Sn2ZnCdTe4 (P3m1)

This crystal was built from SnZnSe2 (P63mc; itself made from InSe by substitution) by replacing Se by Te, then making a 1 + 1 superlattice of Zn and Cd (0001) planes (on the ordered crystal's own axes).

VASP relaxed the cell in r2SCAN+rVV10, with PBE PAW potentials (Zn, Cd, Sn_d, Te), a 450 eV cutoff, Gaussian smearing of 0.02 eV. That geometry also served for the hybrid HSE06 (VASP) and GLLB-SC (GPAW).

Computing times, on virtual CPUs of a shared AMD EPYC server
Method | k-points | One run
r2SCAN+rVV10 (VASP) | 7×7×2 | not given
GLLB-SC (GPAW) | 7×7×2 | 2 min on 2 CPUs
HSE06 (VASP) | 4×4×1 | not given
sX-LDA (VASP) | 4×4×1 | not given
One run is the wall time to compute the 8-atom cell from scratch, at fixed geometry with those k-points, plus any analysis of its bands, orbitals and charges, which differs between methods.

Spin-orbit coupling is left out of the properties listed below, though the crystal holds Te.

The crystal is trigonal (P3m1). Its primitive cell in JSON:
{"lattice_angstrom": [[4.3311, 0.0, 0.0], [-2.1656, 3.7509, 0.0], [0.0, 0.0, 17.0843]], "species": ["Cd", "Zn", "Te", "Te", "Te", "Te", "Sn", "Sn"], "fractional": [[0.3333, 0.6667, 0.3396], [0.6667, 0.3333, 0.8436], [0.3333, 0.6667, 0.5928], [0.6667, 0.3333, 0.0803], [0.6667, 0.3333, 0.4032], [0.3333, 0.6667, 0.8862], [0.6667, 0.3333, 0.6834], [0.3333, 0.6667, 0.171]]}

Property | Method and value
Band gap (eV) | r2SCAN+rVV10 gives 0.20, HSE06 gives 0.48, GLLB-SC gives 0.42
Formation energy (eV/atom) | r2SCAN+rVV10 gives −0.249
Volume per atom (Å³) | r2SCAN+rVV10 gives 34.69
Harmonic-mean electron mass (m_e) | GLLB-SC gives 0.316

Local-orbital LDA in the program SIESTA disagrees on the formation energy, giving −0.098 eV/atom.

At 0 K, optPBE-vdW in the program VASP finds no imaginary vibration at the zone centre.